Relaxed structures: CaSO4

In CaSO4, one Ca atom in 8 was replaced by Y, Ag or In. All runs used one cell of 48 atoms, in which the atoms and the lattice relaxed.

Y substituting for Ca in CaSO4 (Cmcm), 1 in 8, spin-polarized, relaxed in r2SCAN:
{"group": "Fmm2", "cell": {"a": 14.042, "b": 14.073, "c": 12.413}, "sites": [["Ca", "4a", 0, 0, 0.5498], ["Ca", "8b", 0.25, 0.25, 0.4503], ["Ca", "8c", 0, 0.25, 0.6989], ["Ca", "8d", 0.25, 0, 0.8008], ["O", "8c", 0, 0.0838, 0.2259], ["O", "8c", 0, 0.0842, 0.7268], ["O", "8c", 0, 0.1633, 0.5223], ["O", "8c", 0, 0.1692, 0.0224], ["O", "8d", 0.0846, 0, 0.869], ["O", "8d", 0.0849, 0, 0.3683], ["O", "8d", 0.1631, 0, 0.6189], ["O", "8d", 0.1676, 0, 0.1213], ["O", "16e", 0.0848, 0.2475, 0.3797], ["O", "16e", 0.1651, 0.2495, 0.1317], ["O", "16e", 0.2492, 0.1659, 0.7738], ["O", "16e", 0.2493, 0.084, 0.4775], ["S", "4a", 0, 0, 0.2984], ["S", "4a", 0, 0, 0.7975], ["S", "8b", 0.25, 0.25, 0.2022], ["S", "8c", 0, 0.2474, 0.4507], ["S", "8d", 0.2486, 0, 0.5494], ["Y", "4a", 0, 0, 0.0492]]}

Y substituting for Ca in CaSO4 (Cmcm), 1 in 8, spin-polarized, relaxed in PBEsol:
{"group": "Fmm2", "cell": {"a": 14.028, "b": 14.053, "c": 12.358}, "sites": [["Ca", "4a", 0, 0, 0.5506], ["Ca", "8b", 0.25, 0.25, 0.4498], ["Ca", "8c", 0, 0.2499, 0.6993], ["Ca", "8d", 0.2498, 0, 0.3004], ["O", "8c", 0, 0.084, 0.2243], ["O", "8c", 0, 0.0845, 0.727], ["O", "8c", 0, 0.1639, 0.5243], ["O", "8c", 0, 0.1673, 0.0235], ["O", "8d", 0.0849, 0, 0.8715], ["O", "8d", 0.0853, 0, 0.3689], ["O", "8d", 0.1638, 0, 0.6203], ["O", "8d", 0.1656, 0, 0.1201], ["O", "16e", 0.0852, 0.2481, 0.3793], ["O", "16e", 0.1646, 0.2495, 0.1305], ["O", "16e", 0.249, 0.0844, 0.4757], ["O", "16e", 0.2494, 0.1655, 0.7745], ["S", "4a", 0, 0, 0.2982], ["S", "4a", 0, 0, 0.7988], ["S", "8b", 0.25, 0.25, 0.2019], ["S", "8c", 0, 0.2482, 0.4513], ["S", "8d", 0.249, 0, 0.5486], ["Y", "4a", 0, 0, 0.0498]]}

Ag substituting for Ca in CaSO4 (Cmcm), 1 in 8, spin-polarized, relaxed in r2SCAN:
{"group": "Fmm2", "cell": {"a": 13.885, "b": 13.919, "c": 12.575}, "sites": [["Ag", "4a", 0, 0, 0.2154], ["Ca", "4a", 0, 0, 0.7025], ["Ca", "8b", 0.25, 0.25, 0.2995], ["Ca", "8c", 0, 0.2477, 0.9502], ["Ca", "8d", 0.2484, 0, 0.0482], ["O", "8c", 0, 0.0858, 0.8736], ["O", "8c", 0, 0.0862, 0.3941], ["O", "8c", 0, 0.1582, 0.1344], ["O", "8c", 0, 0.1707, 0.6327], ["O", "8d", 0.0851, 0, 0.5335], ["O", "8d", 0.0865, 0, 0.0113], ["O", "8d", 0.1579, 0, 0.2172], ["O", "8d", 0.1736, 0, 0.7291], ["O", "16e", 0.085, 0.2453, 0.2743], ["O", "16e", 0.1653, 0.2444, 0.9766], ["O", "16e", 0.2358, 0.0855, 0.3651], ["O", "16e", 0.2451, 0.1646, 0.6172], ["S", "4a", 0, 0, 0.4622], ["S", "4a", 0, 0, 0.9445], ["S", "8b", 0.25, 0.25, 0.0477], ["S", "8c", 0, 0.2445, 0.2035], ["S", "8d", 0.2393, 0, 0.2962]]}

Ag substituting for Ca in CaSO4 (Cmcm), 1 in 8, spin-polarized, relaxed in PBEsol:
{"group": "Fmm2", "cell": {"a": 13.87, "b": 13.907, "c": 12.549}, "sites": [["Ag", "4a", 0, 0, 0.2164], ["Ca", "4a", 0, 0, 0.7027], ["Ca", "8b", 0.25, 0.25, 0.2996], ["Ca", "8c", 0, 0.2475, 0.9499], ["Ca", "8d", 0.2483, 0, 0.0482], ["O", "8c", 0, 0.0862, 0.8721], ["O", "8c", 0, 0.0868, 0.3947], ["O", "8c", 0, 0.1572, 0.1343], ["O", "8c", 0, 0.1709, 0.6321], ["O", "8d", 0.0854, 0, 0.5354], ["O", "8d", 0.0871, 0, 0.0109], ["O", "8d", 0.1571, 0, 0.2159], ["O", "8d", 0.1739, 0, 0.7282], ["O", "16e", 0.0853, 0.2451, 0.2755], ["O", "16e", 0.165, 0.244, 0.9754], ["O", "16e", 0.2351, 0.086, 0.3657], ["O", "16e", 0.2447, 0.1642, 0.6176], ["S", "4a", 0, 0, 0.4632], ["S", "4a", 0, 0, 0.9438], ["S", "8b", 0.25, 0.25, 0.0474], ["S", "8c", 0, 0.2441, 0.2038], ["S", "8d", 0.2386, 0, 0.2961]]}

In substituting for Ca in CaSO4 (Cmcm), 1 in 8, spin-polarized, relaxed in r2SCAN:
{"group": "Fmm2", "cell": {"a": 14.013, "b": 14.062, "c": 12.489}, "sites": [["Ca", "4a", 0, 0, 0.5485], ["Ca", "8b", 0.25, 0.25, 0.4507], ["Ca", "8c", 0, 0.249, 0.7], ["Ca", "8d", 0.2493, 0, 0.8003], ["In", "4a", 0, 0, 0.052], ["O", "8c", 0, 0.0843, 0.7211], ["O", "8c", 0, 0.0845, 0.2291], ["O", "8c", 0, 0.164, 0.5203], ["O", "8c", 0, 0.1686, 0.0275], ["O", "8d", 0.0853, 0, 0.3697], ["O", "8d", 0.0858, 0, 0.8607], ["O", "8d", 0.1647, 0, 0.6167], ["O", "8d", 0.1659, 0, 0.1218], ["O", "16e", 0.0851, 0.2479, 0.882], ["O", "16e", 0.165, 0.2488, 0.6327], ["O", "16e", 0.2474, 0.0841, 0.9773], ["O", "16e", 0.2489, 0.1659, 0.2742], ["S", "4a", 0, 0, 0.3001], ["S", "4a", 0, 0, 0.7922], ["S", "8b", 0.25, 0.25, 0.2029], ["S", "8c", 0, 0.2497, 0.452], ["S", "8d", 0.2493, 0, 0.0484]]}

In substituting for Ca in CaSO4 (Cmcm), 1 in 8, spin-polarized, relaxed in PBEsol:
{"group": "Fmm2", "cell": {"a": 14.007, "b": 14.063, "c": 12.438}, "sites": [["Ca", "4a", 0, 0, 0.5484], ["Ca", "8b", 0.25, 0.25, 0.4506], ["Ca", "8c", 0, 0.2491, 0.7], ["Ca", "8d", 0.2495, 0, 0.8003], ["In", "4a", 0, 0, 0.0507], ["O", "8c", 0, 0.0846, 0.7202], ["O", "8c", 0, 0.085, 0.2284], ["O", "8c", 0, 0.1637, 0.5214], ["O", "8c", 0, 0.1684, 0.0288], ["O", "8d", 0.0857, 0, 0.3707], ["O", "8d", 0.0862, 0, 0.8617], ["O", "8d", 0.1645, 0, 0.6175], ["O", "8d", 0.1653, 0, 0.122], ["O", "16e", 0.0854, 0.2478, 0.8813], ["O", "16e", 0.1646, 0.2487, 0.6321], ["O", "16e", 0.2476, 0.0844, 0.976], ["O", "16e", 0.2488, 0.1656, 0.2753], ["S", "4a", 0, 0, 0.3001], ["S", "4a", 0, 0, 0.7921], ["S", "8b", 0.25, 0.25, 0.2031], ["S", "8c", 0, 0.2497, 0.4521], ["S", "8d", 0.2493, 0, 0.048]]}
